Relaxed structures: HfTaGe

Films of HfTaGe were cut with (001) or (100) faces. Each has the bulk's composition, and bare surfaces. Indices refer to the conventional cell of the ordered crystal (I4/mmm). The in-plane lattice was held at the bulk's, and all atoms relaxed.

HfTaGe (I4/mmm), relaxed in r2SCAN+D3(BJ)-ATM:
{"group": "I4/mmm", "cell": {"a": 3.844, "c": 14.676}, "sites": [["Ge", "4e", 0, 0, 0.3641], ["Hf", "4e", 0, 0, 0.1764], ["Ta", "4c", 0, 0.5, 0]]}

The (001) surface of HfTaGe (I4/mmm), 14.6 Å film, relaxed in r2SCAN:
12
Lattice="3.8549 0 0 0 3.8549 0 0 0 25.4724" pbc="T T F"
Hf 1.927 1.927 6.747
Ge 0 0 7.005
Ta 1.927 0 9.077
Ta 0 1.927 9.077
Ge 0 0 11.085
Hf 1.927 1.927 11.614
Hf 0 0 13.859
Ge 1.927 1.927 14.387
Ta 1.927 0 16.396
Ta 0 1.927 16.396
Ge 1.927 1.927 18.467
Hf 0 0 18.725

The (001) surface of HfTaGe (I4/mmm), 14.6 Å film, relaxed in PBEsol:
12
Lattice="3.8292 0 0 0 3.8292 0 0 0 25.4724" pbc="T T F"
Hf 1.915 1.915 6.774
Ge 0 0 7.032
Ta 1.915 0 9.096
Ta 0 1.915 9.096
Ge 0 0 11.094
Hf 1.915 1.915 11.623
Hf 0 0 13.849
Ge 1.915 1.915 14.378
Ta 1.915 0 16.376
Ta 0 1.915 16.376
Ge 1.915 1.915 18.44
Hf 0 0 18.699

The (001) surface of HfTaGe (I4/mmm), 14.6 Å film, relaxed in r2SCAN+D3(BJ)-ATM:
12
Lattice="3.8437 0 0 0 3.8437 0 0 0 25.4724" pbc="T T F"
Hf 1.922 1.922 6.751
Ge 0 0 7.015
Ta 1.922 0 9.085
Ta 0 1.922 9.085
Ge 0 0 11.089
Hf 1.922 1.922 11.62
Hf 0 0 13.853
Ge 1.922 1.922 14.383
Ta 1.922 0 16.388
Ta 0 1.922 16.388
Ge 1.922 1.922 18.457
Hf 0 0 18.722

The (100) surface of HfTaGe (I4/mmm), 7.7 Å film, relaxed in r2SCAN:
24
Lattice="14.7121 0 0 0 3.8549 0 0 0 18.7468" pbc="T T F"
Ta 0 0 6.329
Ge 2.002 1.927 6.323
Ge 12.71 1.927 6.323
Ta 7.356 0 6.553
Hf 4.862 1.927 6.682
Hf 9.85 1.927 6.682
Ta 0 1.927 8.24
Hf 2.613 0 8.311
Hf 12.099 0 8.311
Ge 5.379 0 8.545
Ge 9.333 0 8.545
Ta 7.356 1.927 8.492
Ge 1.977 1.927 10.202
Ge 12.735 1.927 10.202
Ta 0 0 10.255
Hf 4.743 1.927 10.436
Hf 9.969 1.927 10.436
Ta 7.356 0 10.506
Hf 2.494 0 12.064
Hf 12.218 0 12.064
Ta 0 1.927 12.194
Ge 5.354 0 12.424
Ge 9.358 0 12.424
Ta 7.356 1.927 12.418

The (100) surface of HfTaGe (I4/mmm), 7.7 Å film, relaxed in PBEsol:
24
Lattice="14.6298 0 0 0 3.8292 0 0 0 18.7468" pbc="T T F"
Ta 0 0 6.329
Ge 1.993 1.915 6.32
Ge 12.636 1.915 6.32
Ta 7.315 0 6.599
Hf 4.834 1.915 6.726
Hf 9.796 1.915 6.726
Ta 0 1.915 8.233
Hf 2.604 0 8.298
Hf 12.025 0 8.298
Ta 7.315 1.915 8.515
Ge 5.346 0 8.574
Ge 9.284 0 8.574
Ta 0 0 10.232
Ge 1.969 1.915 10.173
Ge 12.661 1.915 10.173
Hf 4.711 1.915 10.449
Hf 9.919 1.915 10.449
Ta 7.315 0 10.514
Hf 2.481 0 12.021
Hf 12.149 0 12.021
Ta 0 1.915 12.147
Ge 5.322 0 12.427
Ge 9.308 0 12.427
Ta 7.315 1.915 12.418

The (100) surface of HfTaGe (I4/mmm), 7.7 Å film, relaxed in r2SCAN+D3(BJ)-ATM:
24
Lattice="14.6756 0 0 0 3.8437 0 0 0 18.7468" pbc="T T F"
Ta 0 0 6.328
Ge 1.999 1.922 6.326
Ge 12.676 1.922 6.326
Ta 7.338 0 6.551
Hf 4.847 1.922 6.683
Hf 9.828 1.922 6.683
Ta 0 1.922 8.241
Hf 2.607 0 8.314
Hf 12.069 0 8.314
Ge 5.365 0 8.545
Ge 9.31 0 8.545
Ta 7.338 1.922 8.491
Ge 1.973 1.922 10.202
Ge 12.703 1.922 10.202
Ta 0 0 10.256
Hf 4.731 1.922 10.433
Hf 9.945 1.922 10.433
Ta 7.338 0 10.505
Hf 2.49 0 12.064
Hf 12.185 0 12.064
Ta 0 1.922 12.196
Ge 5.338 0 12.421
Ge 9.337 0 12.421
Ta 7.338 1.922 12.418
